Relaxed structures: Sn2Ge2Si3

In Sn2Ge2Si3, one Si atom in 18 (site 4 of 6) was replaced by B, Ga or Pb. All runs used one cell of 42 atoms, in which the atoms and the lattice relaxed.

B substituting for Si (site 4 of 6) in Sn2Ge2Si3 (Cm), 1 in 18, relaxed in r2SCAN:
42
Lattice="0.0008 -7.0758 0 -6.1283 -3.5372 0.0043 -2.0264 -1.1788 -23.5702" pbc="T T T"
Si -6.108 -8.253 -23.087
Si -4.073 -4.713 -23.089
Si -2.025 -1.184 -23.09
Si -6.109 -8.251 -20.743
Si -4.078 -4.712 -20.744
Si -2.029 -1.186 -20.745
Ge -6.125 -10.606 -19.99
Ge -4.058 -7.068 -19.993
Ge -2.028 -3.551 -19.993
Ge -6.143 -10.596 -17.519
Ge -4.043 -7.059 -17.522
Ge -2.029 -3.57 -17.523
Si -6.113 -5.896 -16.848
Si -4.071 -2.358 -16.849
Si -2.028 -5.896 -16.618
B -2.03 -5.896 -14.553
Si -6.116 -5.895 -14.505
Si -4.073 -2.358 -14.506
Si -6.32 -8.373 -13.961
Si -2.028 -8.016 -13.965
Si -3.865 -4.836 -13.964
Sn -6.144 -8.269 -11.358
Sn -2.035 -8.228 -11.363
Sn -4.054 -4.731 -11.362
Ge -4.089 -7.086 -10.295
Ge -6.099 -3.548 -10.294
Ge -2.03 -3.519 -10.296
Si -4.096 -7.08 -7.922
Si -6.119 -3.543 -7.921
Si -2.045 -3.524 -7.923
Sn -2.04 -5.895 -6.985
Sn -4.084 -9.432 -6.949
Sn -6.127 -5.896 -6.948
Sn -2.04 -5.895 -4.152
Sn -4.087 -9.433 -4.126
Sn -6.128 -5.899 -4.125
Ge -6.131 -8.257 -3.095
Ge -2.04 -8.25 -3.108
Ge -4.078 -4.72 -3.107
Sn -6.131 -8.255 -0.465
Sn -2.043 -8.253 -0.482
Sn -4.085 -4.718 -0.481

B substituting for Si (site 4 of 6) in Sn2Ge2Si3 (Cm), 1 in 18, relaxed in PBEsol (doubtful: it relaxed to a cell whose proportions differ from the given one's by over 8%):
42
Lattice="0.0008 -7.0558 0.0007 -6.1104 -3.5272 0.0047 -2.02 -1.1732 -23.5052" pbc="T T T"
Si -6.089 -8.227 -23.014
Si -4.062 -4.696 -23.015
Si -2.018 -1.18 -23.017
Si -6.09 -8.226 -20.673
Si -4.067 -4.697 -20.674
Si -2.023 -1.183 -20.676
Ge -6.108 -10.574 -19.928
Ge -4.046 -7.046 -19.932
Ge -2.022 -3.54 -19.931
Ge -6.127 -10.563 -17.457
Ge -4.029 -7.036 -17.461
Ge -2.024 -3.561 -17.461
Si -6.096 -5.877 -16.798
Si -4.06 -2.349 -16.8
Si -2.022 -5.878 -16.56
Si -6.098 -5.878 -14.457
B -2.025 -5.878 -14.504
Si -4.062 -2.35 -14.459
Si -6.312 -8.354 -13.94
Si -2.023 -7.981 -13.944
Si -3.845 -4.826 -13.943
Sn -6.124 -8.242 -11.344
Sn -2.027 -8.203 -11.349
Sn -4.04 -4.716 -11.348
Ge -4.075 -7.063 -10.277
Ge -6.078 -3.535 -10.277
Ge -2.022 -3.505 -10.279
Si -4.087 -7.062 -7.905
Si -6.1 -3.535 -7.905
Si -2.04 -3.513 -7.907
Sn -2.035 -5.879 -6.973
Sn -4.074 -9.406 -6.928
Sn -6.11 -5.88 -6.927
Sn -2.031 -5.877 -4.151
Sn -4.075 -9.405 -4.118
Sn -6.109 -5.882 -4.117
Ge -6.113 -8.234 -3.078
Ge -2.032 -8.223 -3.096
Ge -4.063 -4.707 -3.095
Sn -6.113 -8.233 -0.454
Sn -2.037 -8.229 -0.476
Sn -4.072 -4.705 -0.475

B substituting for Si (site 4 of 6) in Sn2Ge2Si3 (Cm), 1 in 18, relaxed in HSE06:
42
Lattice="-0.0009 -7.0675 0.0001 -6.1223 -3.5345 0.0003 -2.04 -1.1778 -23.5819" pbc="T T T"
Si -6.118 -8.244 -23.109
Si -4.085 -4.708 -23.109
Si -2.038 -1.183 -23.109
Si -6.116 -8.242 -20.762
Si -4.087 -4.707 -20.762
Si -2.039 -1.185 -20.762
Ge -6.134 -10.595 -20.008
Ge -4.069 -7.061 -20.009
Ge -2.04 -3.547 -20.008
Ge -6.152 -10.585 -17.535
Ge -4.051 -7.05 -17.536
Ge -2.04 -3.568 -17.535
Si -6.122 -5.89 -16.86
Si -4.081 -2.356 -16.86
Si -2.041 -5.89 -16.625
B -2.041 -5.89 -14.558
Si -6.122 -5.89 -14.515
Si -4.081 -2.356 -14.515
Si -6.33 -8.366 -13.972
Si -2.042 -8.006 -13.972
Si -3.874 -4.832 -13.972
Sn -6.148 -8.261 -11.373
Sn -2.041 -8.217 -11.374
Sn -4.056 -4.726 -11.374
Ge -4.101 -7.08 -10.295
Ge -6.105 -3.547 -10.294
Ge -2.042 -3.515 -10.295
Si -4.092 -7.073 -7.919
Si -6.112 -3.54 -7.918
Si -2.042 -3.521 -7.918
Sn -2.042 -5.889 -6.981
Sn -4.084 -9.423 -6.945
Sn -6.123 -5.891 -6.945
Sn -2.038 -5.888 -4.154
Sn -4.084 -9.422 -4.129
Sn -6.122 -5.892 -4.129
Ge -6.127 -8.249 -3.101
Ge -2.041 -8.24 -3.112
Ge -4.076 -4.715 -3.112
Sn -6.124 -8.247 -0.47
Sn -2.041 -8.243 -0.484
Sn -4.079 -4.713 -0.484

Ga substituting for Si (site 4 of 6) in Sn2Ge2Si3 (Cm), 1 in 18, relaxed in r2SCAN:
42
Lattice="-0.0008 -7.1452 0.0011 -6.1892 -3.5733 0.0022 -2.0567 -1.1874 -23.6299" pbc="T T T"
Si -6.185 -8.334 -23.199
Si -2.058 -8.329 -23.2
Si -4.117 -4.763 -23.2
Si -6.188 -8.336 -20.851
Si -2.059 -8.329 -20.852
Si -4.117 -4.764 -20.852
Ge -4.127 -7.146 -20.116
Ge -6.178 -3.574 -20.117
Ge -2.058 -3.563 -20.118
Ge -6.19 -10.713 -17.639
Ge -4.117 -7.14 -17.639
Ge -2.059 -3.575 -17.641
Si -6.185 -5.952 -16.899
Si -2.059 -5.952 -16.934
Si -4.121 -2.38 -16.9
Si -6.186 -5.953 -14.52
Ga -2.06 -5.953 -14.517
Si -4.122 -2.38 -14.521
Si -6.147 -8.312 -13.898
Si -4.161 -4.739 -13.898
Si -2.059 -1.234 -13.899
Sn -6.17 -8.326 -11.297
Sn -4.14 -4.753 -11.298
Sn -2.06 -1.208 -11.299
Ge -6.199 -10.709 -10.267
Ge -4.111 -7.136 -10.269
Ge -2.06 -3.586 -10.269
Si -6.195 -10.713 -7.889
Si -4.12 -7.142 -7.89
Si -2.061 -3.58 -7.891
Sn -6.188 -5.954 -6.957
Sn -4.124 -2.382 -6.958
Sn -2.063 -5.954 -6.937
Sn -6.188 -5.953 -4.127
Sn -2.064 -5.955 -4.114
Sn -4.124 -2.382 -4.128
Ge -6.186 -8.334 -3.134
Ge -4.128 -4.762 -3.129
Ge -2.062 -1.193 -3.13
Sn -6.188 -8.336 -0.501
Sn -4.127 -4.763 -0.493
Sn -2.063 -1.192 -0.494

Ga substituting for Si (site 4 of 6) in Sn2Ge2Si3 (Cm), 1 in 18, relaxed in PBEsol (doubtful: it relaxed to a cell whose proportions differ from the given one's by over 8%):
42
Lattice="-0.0013 -7.1329 0.0009 -6.1793 -3.5676 0.0018 -2.0547 -1.1863 -23.5323" pbc="T T T"
Si -6.176 -8.321 -23.093
Si -2.057 -8.315 -23.094
Si -4.112 -4.756 -23.094
Si -6.18 -8.323 -20.748
Si -2.057 -8.314 -20.749
Si -4.111 -4.757 -20.749
Ge -4.122 -7.135 -20.034
Ge -6.169 -3.569 -20.036
Ge -2.056 -3.557 -20.037
Ge -6.181 -10.696 -17.556
Ge -4.113 -7.129 -17.556
Ge -2.056 -3.569 -17.558
Si -2.057 -5.942 -16.868
Si -6.176 -5.943 -16.835
Si -4.116 -2.377 -16.836
Si -6.178 -5.944 -14.46
Ga -2.059 -5.943 -14.453
Si -4.117 -2.377 -14.461
Si -6.14 -8.299 -13.859
Si -4.157 -4.733 -13.859
Si -2.058 -1.233 -13.86
Sn -6.16 -8.311 -11.265
Sn -4.135 -4.744 -11.265
Sn -2.057 -1.208 -11.266
Ge -6.193 -10.691 -10.237
Ge -4.104 -7.124 -10.238
Ge -2.058 -3.582 -10.238
Si -6.186 -10.694 -7.859
Si -4.112 -7.129 -7.86
Si -2.058 -3.574 -7.861
Sn -6.178 -5.944 -6.931
Sn -2.06 -5.944 -6.908
Sn -4.117 -2.378 -6.932
Sn -6.178 -5.943 -4.114
Sn -2.061 -5.944 -4.097
Sn -4.117 -2.378 -4.115
Ge -6.176 -8.32 -3.117
Ge -4.122 -4.753 -3.111
Ge -2.058 -1.192 -3.112
Sn -6.178 -8.322 -0.49
Sn -4.121 -4.755 -0.481
Sn -2.059 -1.19 -0.482

Ga substituting for Si (site 4 of 6) in Sn2Ge2Si3 (Cm), 1 in 18, relaxed in HSE06:
42
Lattice="-0.0007 -7.1327 -0.0002 -6.1782 -3.567 -0.0004 -2.0605 -1.1897 -23.6982" pbc="T T T"
Si -6.181 -8.324 -23.269
Si -2.061 -8.318 -23.268
Si -4.116 -4.758 -23.268
Si -6.184 -8.325 -20.919
Si -2.061 -8.316 -20.919
Si -4.115 -4.759 -20.919
Ge -4.128 -7.138 -20.175
Ge -6.171 -3.572 -20.175
Ge -2.06 -3.558 -20.175
Ge -6.184 -10.698 -17.699
Ge -4.116 -7.131 -17.699
Ge -2.061 -3.572 -17.699
Si -2.061 -5.945 -16.986
Si -6.18 -5.945 -16.947
Si -4.12 -2.379 -16.946
Si -6.18 -5.945 -14.566
Ga -2.061 -5.945 -14.566
Si -4.12 -2.379 -14.565
Si -6.136 -8.297 -13.935
Si -4.166 -4.731 -13.935
Si -2.061 -1.242 -13.934
Sn -6.159 -8.311 -11.339
Sn -4.14 -4.744 -11.339
Sn -2.06 -1.213 -11.339
Ge -6.197 -10.692 -10.29
Ge -4.106 -7.125 -10.29
Ge -2.062 -3.586 -10.29
Si -6.186 -10.695 -7.909
Si -4.112 -7.129 -7.909
Si -2.059 -3.575 -7.909
Sn -6.179 -5.944 -6.978
Sn -2.061 -5.945 -6.953
Sn -4.119 -2.379 -6.978
Sn -6.178 -5.942 -4.152
Sn -4.117 -2.378 -4.152
Sn -2.061 -5.945 -4.134
Ge -6.175 -8.32 -3.142
Ge -4.122 -4.753 -3.134
Ge -2.059 -1.192 -3.134
Sn -6.176 -8.321 -0.511
Sn -4.119 -4.754 -0.501
Sn -2.058 -1.19 -0.501

Pb substituting for Si (site 4 of 6) in Sn2Ge2Si3 (Cm), 1 in 18, relaxed in r2SCAN:
42
Lattice="-0.0005 -7.1894 0.0011 -6.2221 -3.5951 0.0003 -2.0751 -1.1947 -23.7355" pbc="T T T"
Si -6.228 -8.386 -23.335
Si -2.078 -8.377 -23.335
Si -4.145 -4.794 -23.336
Si -6.233 -8.391 -20.986
Si -2.077 -8.372 -20.985
Si -4.138 -4.798 -20.987
Ge -4.168 -7.196 -20.26
Ge -6.205 -3.602 -20.263
Ge -2.075 -3.571 -20.264
Ge -4.163 -7.197 -17.787
Ge -6.209 -3.601 -17.789
Ge -2.074 -3.575 -17.79
Si -2.076 -5.988 -17.205
Si -6.222 -5.988 -17.012
Si -4.149 -2.394 -17.013
Si -4.151 -9.584 -14.618
Si -6.222 -5.988 -14.619
Pb -2.075 -5.99 -14.585
Si -6.034 -8.275 -13.846
Si -4.338 -4.681 -13.846
Si -2.075 -1.418 -13.847
Sn -6.191 -8.368 -11.249
Sn -4.179 -4.774 -11.249
Sn -2.074 -1.232 -11.25
Ge -6.244 -10.77 -10.269
Ge -4.129 -7.176 -10.269
Ge -2.075 -3.616 -10.27
Si -6.236 -10.775 -7.882
Si -4.134 -7.181 -7.882
Si -2.073 -3.61 -7.882
Sn -6.222 -5.989 -6.974
Sn -4.147 -2.396 -6.974
Sn -2.075 -5.991 -6.93
Sn -6.222 -5.988 -4.141
Sn -2.077 -5.993 -4.11
Sn -4.145 -2.398 -4.141
Ge -6.218 -8.384 -3.169
Ge -4.154 -4.789 -3.154
Ge -2.075 -1.204 -3.155
Sn -6.22 -8.387 -0.532
Sn -4.151 -4.792 -0.515
Sn -2.074 -1.202 -0.516

Pb substituting for Si (site 4 of 6) in Sn2Ge2Si3 (Cm), 1 in 18, relaxed in PBEsol (doubtful: it relaxed to a cell whose proportions differ from the given one's by over 8%):
42
Lattice="-0.0047 -7.1723 -0.0011 -6.212 -3.5902 0.0013 -2.0634 -1.2004 -23.667" pbc="T T T"
Si -6.214 -8.379 -23.259
Si -2.071 -8.363 -23.26
Si -4.13 -4.795 -23.259
Si -6.218 -8.38 -20.916
Si -2.07 -8.36 -20.917
Si -4.126 -4.795 -20.916
Ge -4.156 -7.188 -20.208
Ge -6.189 -3.603 -20.21
Ge -2.067 -3.571 -20.211
Ge -4.156 -7.188 -17.736
Ge -6.188 -3.603 -17.736
Ge -2.066 -3.57 -17.737
Si -2.069 -5.981 -17.171
Si -6.209 -5.983 -16.962
Si -4.136 -2.396 -16.962
Si -6.209 -5.983 -14.582
Pb -2.069 -5.98 -14.557
Si -4.137 -2.396 -14.582
Si -6.02 -8.264 -13.823
Si -4.331 -4.676 -13.823
Si -2.067 -1.42 -13.823
Sn -6.178 -8.354 -11.236
Sn -4.171 -4.767 -11.235
Sn -2.066 -1.235 -11.235
Ge -6.236 -10.75 -10.243
Ge -4.118 -7.163 -10.243
Ge -2.068 -3.615 -10.244
Si -6.229 -10.753 -7.861
Si -4.126 -7.167 -7.861
Si -2.068 -3.607 -7.861
Sn -6.211 -5.98 -6.955
Sn -4.138 -2.395 -6.955
Sn -2.073 -5.98 -6.902
Sn -6.212 -5.977 -4.132
Sn -2.076 -5.981 -4.094
Sn -4.136 -2.397 -4.132
Ge -6.207 -8.368 -3.147
Ge -4.15 -4.781 -3.128
Ge -2.07 -1.206 -3.128
Sn -6.212 -8.37 -0.52
Sn -4.146 -4.783 -0.495
Sn -2.071 -1.201 -0.495
